Computed properties of BaSrHf2O6 (I-42m)

The starting structure is that of SrHfO3 (I4/mcm), with 1/2 of the Sr replaced by Ba in one ordered arrangement.

Structure relaxed by PBE in the program VASP. Also run on that structure: the hybrid HSE06@PBE (GPAW). Relaxed separately: the machine-learned potential SevenNet-0.

Computing times, on virtual CPUs of a shared server
Method | k-points | One run
PBE (VASP) | 6×6×6 | not given
HSE06@PBE (GPAW) | 4×4×4 | 5.5 min on 6 CPUs
SevenNet-0 | n/a | under 1 s on 1 CPU
One run is the wall time to compute the 10-atom cell from scratch, at fixed geometry with those k-points, plus any analysis of its bands, orbitals and charges, which differs between methods.

The crystal is tetragonal, I-42m (No. 121), with a = 5.862 Å, c = 8.376 Å. Its sites are O 8i (0.215, 0.215, 0.259), 4c (0, 1/2, 0); Sr 2b (0, 0, 1/2); Ba 2a (0, 0, 0); Hf 4d (0, 1/2, 1/4).

Property | PBE | HSE06@PBE | SevenNet-0
Band gap (eV) | 3.85 | 5.61 | n/a
Formation energy (eV/atom) | −3.382 | n/a | −3.414
Volume per atom (Å³) | 14.39 | n/a | 14.40
Harmonic-mean electron mass (m_e) | 0.615 | n/a | n/a

In PBE the valence edge is mainly O p; the conduction edge is mainly Hf d.

At 0 K, SevenNet-0 finds it unstable, with imaginary vibration at the zone centre (down to 28i cm⁻¹).